Relaxed structures: TiTa2W2Mo4

Films of TiTa2W2Mo4 with (100) faces were cut to different thicknesses. Each has the bulk's composition, and bare surfaces. Indices refer to the conventional cell of the ordered crystal (C2/m). The in-plane lattice was held at the bulk's, and all atoms relaxed.

TiTa2W2Mo4 (C2/m), relaxed in r2SCAN+SOC:
{"group": "C2/m", "cell": {"a": 13.576, "b": 3.177, "c": 7.104, "beta": 108.32}, "sites": [["Mo", "4i", 0.0589, 0.5, 0.3319], ["Mo", "4i", 0.2184, 0, 0.3318], ["Ta", "4i", 0.1092, 0, 0.6662], ["Ti", "2a", 0, 0, 0], ["W", "4i", 0.1709, 0.5, 0.005]]}

The (100) surface of TiTa2W2Mo4 (C2/m), 6.4 Å film, relaxed in r2SCAN:
9
Lattice="3.1773 0 0 0 7.0988 0 0 0 18.5934" pbc="T T F"
Mo 1.589 3.711 6.665
W 0 5.606 7.095
Ta 1.589 0.703 7.883
Mo 0 2.886 8.576
Ti 1.589 4.967 9.297
Mo 0 7.049 10.018
Ta 1.589 2.132 10.71
W 0 4.329 11.499
Mo 1.589 6.223 11.928

The (100) surface of TiTa2W2Mo4 (C2/m), 6.4 Å film, relaxed in PBEsol:
9
Lattice="3.1581 0 0 0 7.0577 0 0 0 18.5934" pbc="T T F"
Mo 1.579 3.658 6.699
W 0 5.565 7.114
Ta 1.579 0.692 7.876
Mo 0 2.864 8.597
Ti 1.579 4.938 9.297
Mo 0 7.013 9.996
Ta 1.579 2.127 10.718
W 0 4.312 11.479
Mo 1.579 6.219 11.894

The (100) surface of TiTa2W2Mo4 (C2/m), 19.2 Å film, relaxed in r2SCAN:
27
Lattice="3.1773 0 0 0 7.0988 0 0 0 31.3863" pbc="T T F"
Mo 1.589 3.747 6.603
W 0 5.623 7.092
Ta 1.589 0.697 7.812
Mo 0 2.89 8.484
Ti 1.589 4.981 9.293
Mo 0 7.081 9.974
Ta 1.589 2.122 10.644
W 0 4.276 11.462
Mo 1.589 6.402 12.062
Mo 0 1.412 12.87
W 1.589 3.532 13.486
Ta 0 5.674 14.287
Mo 1.589 0.732 14.932
Ti 0 2.836 15.693
Mo 1.589 4.94 16.454
Ta 0 7.096 17.099
W 1.589 2.139 17.901
Mo 0 4.259 18.516
Mo 1.589 6.368 19.324
W 0 1.395 19.925
Ta 1.589 3.549 20.742
Mo 0 5.689 21.412
Ti 1.589 0.691 22.093
Mo 0 2.781 22.902
Ta 1.589 4.974 23.574
W 0 0.048 24.294
Mo 1.589 1.925 24.783

The (100) surface of TiTa2W2Mo4 (C2/m), 19.2 Å film, relaxed in PBEsol:
27
Lattice="3.1581 0 0 0 7.0577 0 0 0 31.3863" pbc="T T F"
Mo 1.579 3.704 6.681
W 0 5.589 7.169
Ta 1.579 0.692 7.86
Mo 0 2.871 8.552
Ti 1.579 4.957 9.339
Mo 0 7.041 10.016
Ta 1.579 2.107 10.686
W 0 4.252 11.488
Mo 1.579 6.366 12.095
Mo 0 1.406 12.887
W 1.579 3.513 13.512
Ta 0 5.645 14.294
Mo 1.579 0.73 14.944
Ti 0 2.819 15.693
Mo 1.579 4.909 16.443
Ta 0 7.051 17.092
W 1.579 2.125 17.875
Mo 0 4.232 18.499
Mo 1.579 6.33 19.291
W 0 1.386 19.899
Ta 1.579 3.531 20.7
Mo 0 5.655 21.371
Ti 1.579 0.682 22.047
Mo 0 2.768 22.834
Ta 1.579 4.946 23.527
W 0 0.049 24.217
Mo 1.579 1.935 24.706

The (100) surface of TiTa2W2Mo4 (C2/m), 19.2 Å film, relaxed in r2SCAN+SOC:
27
Lattice="3.1767 0 0 0 7.1035 0 0 0 31.3863" pbc="T T F"
Mo 1.588 3.742 6.609
W 0 5.626 7.098
Ta 1.588 0.699 7.814
Mo 0 2.892 8.489
Ti 1.588 4.985 9.295
Mo 0 7.084 9.975
Ta 1.588 2.122 10.647
W 0 4.279 11.463
Mo 1.588 6.406 12.066
Mo 0 1.412 12.87
W 1.588 3.533 13.486
Ta 0 5.679 14.287
Mo 1.588 0.733 14.934
Ti 0 2.838 15.693
Mo 1.588 4.942 16.452
Ta 0 7.1 17.099
W 1.588 2.142 17.9
Mo 0 4.263 18.516
Mo 1.588 6.372 19.32
W 0 1.396 19.923
Ta 1.588 3.553 20.74
Mo 0 5.694 21.411
Ti 1.588 0.69 22.092
Mo 0 2.783 22.897
Ta 1.588 4.976 23.572
W 0 0.049 24.288
Mo 1.588 1.933 24.777
